Orthorhombic SrNi3B from first principles

The starting structure is a calculated one, made by putting other elements into a structure from the Materials Project or the Crystallography Open Database and relaxing it with the learned potential PET-OMat.

Method
Our DFT code relaxed the cell in r2SCAN, with our DFT code's soft PAW datasets, plane waves to 500 eV, Gaussian smearing of 0.1 eV. A copy was also relaxed with the hybrid HSE06 (our DFT code), PBEsol (our DFT code) and the machine-learned potential MACE-MPA-0.

Computing times, on virtual CPUs of a shared AMD EPYC server
Method | k-points | One run
r2SCAN (our DFT code) | 7×7×7 | 87 s on 1 CPU
PBEsol (our DFT code) | 7×7×7 | 56 s on 1 CPU
r2SCAN (our DFT code, second run) | 7×7×7 | 64 s on 1 CPU
HSE06 (our DFT code) | 7×7×7 | 82 s on 8 CPUs
HISS (our DFT code) | 7×7×7 | 47 s on 8 CPUs
MACE-MPA-0 | n/a | under 1 s on 1 CPU
One run is the wall time to compute the 10-atom cell from scratch, at fixed geometry with those k-points, plus any analysis of its bands, orbitals and charges, which differs between methods.

The properties listed below are for a state with no moment on Ni. HSE06 tends to make a metal's bands too wide and its moments too large, so a GGA is often nearer to measurement. The density of states is a broadened average over interpolated bands, and can be 20% or more from the value at the Fermi level itself.

Structure
data_SrNi3B
_symmetry_space_group_name_H-M 'Imma'
_symmetry_Int_Tables_number 74
_cell_length_a 4.99
_cell_length_b 7.415
_cell_length_c 7.916
_cell_angle_alpha 90
_cell_angle_beta 90
_cell_angle_gamma 90
loop_
_atom_site_label
_atom_site_fract_x
_atom_site_fract_y
_atom_site_fract_z
B1 0 0.25 0.13
Ni1 0 0 0
Ni2 0.25 0.0831 0.25
Sr1 0 0.25 0.5768

Properties
Property | r2SCAN | HSE06 | PBEsol | MACE-MPA-0
Formation energy (eV/atom) | −0.211 | −0.171 | −0.224 | −0.247
Volume per atom (Å³) | 14.65 | 14.70 | 14.37 | 15.16
Bulk modulus (GPa) | 106 | 99 | 109 | 94
Density of states at E_F (states/eV per atom) | 0.42 | 0.26 | 0.43 | n/a
Shear modulus (GPa) | 51 | 46 | 52 | 44
Debye temperature from elasticity (K) | 387 | 371 | 390 | 363

It has no band gap in r2SCAN, and the states at the Fermi level are mainly Ni d. It has none in HSE06 or HISS either. GAM in the program VASP disagrees on the formation energy, giving 0.048 eV/atom.

Stability
At 0 K, PBEsol finds no imaginary vibration at the zone centre.